Relaxed structures: Ga7As6Sb

One point defect at a time was put into Ga7As6Sb: As-on-Ga antisite (site 1 of 4); As vacancy (site 3 of 3); Ga-on-As antisite (site 3 of 3). The perfect cell has 28 atoms. Its lattice was held, and the atoms relaxed.

Ga7As6Sb (Imm2), relaxed in r2SCAN:
{"group": "Imm2", "cell": {"a": 4.059, "b": 28.395, "c": 5.725}, "sites": [["As", "4d", 0, 0.0743, 0.2512], ["As", "4d", 0, 0.2142, 0.2488], ["As", "4d", 0, 0.3543, 0.2496], ["Ga", "2a", 0, 0, 0.0294], ["Ga", "4d", 0, 0.144, 0.995], ["Ga", "4d", 0, 0.2843, 0.9961], ["Ga", "4d", 0, 0.4234, 0.9944], ["Sb", "2b", 0, 0.5, 0.2506]]}

Ga7As6Sb (Imm2), relaxed in PBEsol:
{"group": "Imm2", "cell": {"a": 4.053, "b": 28.347, "c": 5.713}, "sites": [["As", "4d", 0, 0.1458, 0.7501], ["As", "4d", 0, 0.2858, 0.751], ["As", "4d", 0, 0.4257, 0.7487], ["Ga", "2b", 0, 0.5, 0.9703], ["Ga", "4d", 0, 0.0767, 0.0055], ["Ga", "4d", 0, 0.2157, 0.0041], ["Ga", "4d", 0, 0.356, 0.0051], ["Sb", "2a", 0, 0, 0.7499]]}

A neutral As-on-Ga antisite (site 1 of 4) in Ga7As6Sb (Imm2), 28-atom cell, relaxed in r2SCAN:
28
Lattice="-4.0586 0 -5.7247 -4.0586 0 5.7247 -2.0293 14.1974 -2.8623" pbc="T T T"
Ga -4.06 4.044 -5.684
Ga -4.054 8.116 -5.708
Ga -4.058 12.03 -5.697
As -6.09 8.265 -4.353
As -6.091 4.007 -4.315
As -6.089 12.127 -4.318
Ga -2.028 6.122 -2.85
Ga -6.091 2.107 -2.81
Ga -2.027 2.167 -2.833
As -6.087 6.131 -2.835
Ga -2.03 10.113 -2.836
Ga -6.086 10.182 -2.841
As -4.056 2.107 -1.448
As -8.109 10.082 -1.448
As -4.066 10.066 -1.449
Sb -4.066 14.165 -1.44
As -8.223 6.074 -1.334
As -3.951 6.076 -1.335
Ga -4.056 0.017 -0.179
Ga -4.058 4.054 0.037
Ga -4.063 8.109 0.016
Ga -4.06 12.006 0.027
Sb -6.082 0.002 1.419
As -6.086 4.131 1.436
As -6.087 8.118 1.437
As -6.088 12.082 1.419
Ga -6.092 14.179 2.702
As -4.062 2.082 4.287

A neutral As-on-Ga antisite (site 1 of 4) in Ga7As6Sb (Imm2), 28-atom cell, relaxed in PBEsol:
28
Lattice="-4.0532 0 -5.7132 -4.0532 0 5.7132 -2.0266 14.1733 -2.8566" pbc="T T T"
Ga -4.053 4.04 -5.68
Ga -4.049 8.094 -5.7
Ga -4.054 12.007 -5.683
As -6.083 4.022 -4.304
As -6.083 8.232 -4.334
As -6.079 12.098 -4.303
Ga -6.081 2.117 -2.798
Ga -2.025 2.164 -2.831
As -6.075 6.123 -2.825
Ga -2.028 10.1 -2.832
Ga -6.079 10.156 -2.823
As -4.047 2.099 -1.441
As -4.056 10.049 -1.441
As -8.105 10.06 -1.443
Sb -4.057 14.149 -1.43
As -8.213 6.063 -1.348
As -3.94 6.065 -1.34
Ga -4.048 0.012 -0.172
Ga -4.053 4.047 0.036
Ga -4.059 8.091 0.017
Ga -4.052 11.989 0.031
Sb -6.077 0 1.419
As -6.08 4.125 1.426
As -6.082 8.11 1.428
As -6.08 12.065 1.414
Ga -6.084 14.157 2.694
Ga -6.079 6.115 2.853
As -4.061 2.079 4.277

A neutral As vacancy (site 3 of 3) in Ga7As6Sb (Imm2), 28-atom cell, relaxed in r2SCAN:
27
Lattice="-4.0586 0 -5.7247 -4.0586 0 5.7247 -2.0293 14.1974 -2.8623" pbc="T T T"
Ga -4.067 8.093 -5.665
Ga -3.958 12.326 -5.456
As -6.068 4.132 -4.338
As -6.083 8.153 -4.227
As -6.086 12.161 -4.227
Ga -6.044 2.126 -2.937
Ga -2.081 2.122 -2.935
Ga -6.077 6.112 -2.851
Ga -2.044 6.104 -2.822
Ga -6.084 10.177 -2.787
Ga -2.037 9.886 -2.42
Sb -8.334 14.148 -1.63
Sb -3.832 14.152 -1.621
As -4.063 2.111 -1.461
As -8.109 6.066 -1.423
As -4.071 6.136 -1.392
As -8.033 10.217 -1.236
As -4.146 10.248 -1.227
Ga -4.051 0.052 -0.063
Ga -8.121 3.965 -0.067
Ga -4.059 4.091 0.006
Ga -4.051 8.14 0.079
Ga -4.153 12.346 0.269
As -6.112 4.136 1.388
As -6.094 8.179 1.515
Ga -6.073 13.572 1.903
As -4.06 1.922 4.129

A neutral As vacancy (site 3 of 3) in Ga7As6Sb (Imm2), 28-atom cell, relaxed in PBEsol:
27
Lattice="-4.0532 0 -5.7132 -4.0532 0 5.7132 -2.0266 14.1733 -2.8566" pbc="T T T"
Ga -4.065 8.078 -5.66
Ga -3.947 12.295 -5.449
As -6.062 4.121 -4.322
As -6.074 8.143 -4.216
As -6.077 12.145 -4.22
Ga -6.043 2.116 -2.919
Ga -2.077 2.114 -2.918
Ga -6.07 6.104 -2.841
Ga -2.041 6.107 -2.82
Ga -6.074 10.166 -2.777
Ga -2.034 9.935 -2.452
Sb -8.348 14.124 -1.631
Sb -3.796 14.131 -1.623
As -4.06 2.104 -1.452
As -8.101 6.046 -1.417
As -4.064 6.13 -1.39
As -8.02 10.209 -1.233
As -4.141 10.247 -1.222
Ga -8.113 3.941 -0.062
Ga -4.043 0.051 -0.049
Ga -4.054 4.086 0.009
Ga -4.04 8.134 0.074
Ga -4.155 12.324 0.267
As -6.104 4.127 1.391
As -6.085 8.179 1.503
Ga -6.061 13.49 1.873
As -4.058 1.883 4.144

A neutral Ga-on-As antisite (site 3 of 3) in Ga7As6Sb (Imm2), 28-atom cell, relaxed in r2SCAN:
28
Lattice="-4.0586 0 -5.7247 -4.0586 0 5.7247 -2.0293 14.1974 -2.8623" pbc="T T T"
Ga -4.065 4.146 -5.691
Ga -4.068 8.089 -5.708
Ga -4.096 12.003 -5.664
As -6.088 4.14 -4.286
As -6.086 8.123 -4.279
As -6.087 12.09 -4.248
Ga -6.084 2.174 -2.824
Ga -2.036 2.164 -2.827
Ga -6.088 6.129 -2.838
Ga -2.03 6.09 -2.843
Ga -6.083 10.103 -2.788
As -4.058 2.098 -1.421
As -8.123 6.111 -1.434
As -4.054 6.072 -1.428
As -8.145 10.072 -1.434
As -4.022 10.053 -1.437
Sb -8.169 14.176 -1.418
Sb -4.02 14.174 -1.408
Ga -4.059 0.003 -0.119
Ga -4.058 4.085 0.033
Ga -4.048 8.063 0.017
Ga -4.009 11.986 0.061
As -6.093 4.116 1.428
As -6.087 8.051 1.414
Ga -6.091 12.136 1.431
Ga -6.079 10.079 2.779
As -4.062 2.19 4.291
Ga -4.062 0.049 5.43

A neutral Ga-on-As antisite (site 3 of 3) in Ga7As6Sb (Imm2), 28-atom cell, relaxed in PBEsol:
28
Lattice="-4.0532 0 -5.7132 -4.0532 0 5.7132 -2.0266 14.1733 -2.8566" pbc="T T T"
Ga -4.061 4.14 -5.677
Ga -4.062 8.079 -5.699
Ga -4.081 11.979 -5.65
As -6.081 4.135 -4.275
As -6.078 8.114 -4.272
As -6.08 12.071 -4.246
Ga -6.079 2.168 -2.816
Ga -2.031 2.16 -2.819
Ga -6.08 6.123 -2.833
Ga -2.027 6.084 -2.837
Ga -6.073 10.091 -2.784
As -4.054 2.091 -1.416
As -8.112 6.101 -1.432
As -4.049 6.06 -1.426
As -4.01 10.034 -1.442
As -8.136 10.057 -1.437
Sb -4.01 14.148 -1.397
Sb -8.163 14.151 -1.409
Ga -4.053 -0.001 -0.115
Ga -4.053 4.076 0.034
Ga -4.041 8.05 0.015
Ga -4.016 11.957 0.062
As -6.085 4.111 1.426
As -6.078 8.043 1.408
Ga -6.081 12.114 1.416
Ga -6.07 10.07 2.773
As -4.058 2.182 4.291
Ga -4.059 0.038 5.424
